Crystal record: In3Al5PAs7 (Pm)

The starting structure is that of AlAs (F-43m), with 3/8 of the Al replaced by In and 1/8 of the As replaced by P in one ordered arrangement.

The geometry is from r2SCAN (VASP, 450 eV cutoff) under symmetry constraints. Single-point runs followed with the hybrid HSE06 (VASP).

Computing times, on virtual CPUs of a shared Intel Xeon server
Method | k-points | One run
r2SCAN (VASP) | 4×6×2 | 4.3 min on 4 CPUs
SCAN+rVV10 (VASP) | 4×6×2 | 11 min on 2 CPUs
rSCAN (VASP) | 4×6×2 | 8.3 min on 2 CPUs
PBE0-1/3 (VASP) | 2×3×1 | 4 min on 4 CPUs
HSE06 (VASP) | 2×3×1 | 2.8 min on 4 CPUs
One run is the wall time to compute the 16-atom cell from scratch, at fixed geometry with those k-points, plus any analysis of its bands, orbitals and charges, which differs between methods.

The formation energy's elemental references include orthorhombic P. Optical values are for the mean permittivity over polarisations, from direct transitions, broadened by 0.1 eV or more, and lack excitons, local fields and phonons. They have a k-mesh of their own (6×8×4), which can leave them a few per cent off. For HSE06 they come from the transitions of r2SCAN, all moved by the difference between the direct gaps, which can jump by a few tenths of an eV where that gap changes its k-point or its bands. The onset of absorption is not the band gap. In tests on known crystals, it was typically 23% too low in PBEsol and 8% too low in r2SCAN, but 9% too high with the hybrid HSE06.

The crystal is monoclinic (Pm). Its primitive cell in POSCAR format:
In3Al5PAs7
1.0
7.1127 0 0.0067
0 4.1082 0
-2.3583 0 13.3983
Al P As In
5 1 7 3
Direct
0.2548 0.5 0.2537
0.4993 0 0.5005
0.7405 0.5 0.7479
0.5 0.5 0.995
0.9995 0.5 0.5015
0.4534 0.5 0.8173
0.2081 0.5 0.0693
0.425 0 0.3178
0.6841 0.5 0.5616
0.9204 0 0.8043
0.6694 0 0.056
0.9538 0.5 0.3182
0.1856 0 0.5556
0.0009 0 0.9998
0.7471 0 0.2508
0.258 0 0.7509

At 0 K, the machine-learned potential MACE-MPA-0 finds no imaginary vibration in a supercell of 32 atoms.

Property | Method and value
Band gap (eV) | r2SCAN gives 1.57, HSE06 gives 1.92
Formation energy (eV/atom) | r2SCAN gives −0.533
Volume per atom (Å³) | r2SCAN gives 24.47
Onset of strong absorption (10 per μm), in eV | r2SCAN gives 2.61, HSE06 gives 2.90

In r2SCAN the gap is direct; the valence edge is mainly As p; the conduction edge is mainly As s and In s. PBE0-1/3 typically makes a semiconductor's gap 1.1 eV too wide. The hybrid PBE0-1/3 in the program VASP disagrees on the band gap, giving 3.10 eV. All-electron LDA in the program Elk disagrees on the band gap, giving 0.84 eV. The tight-binding model GFN1-xTB has no result, as it failed a test of convergence.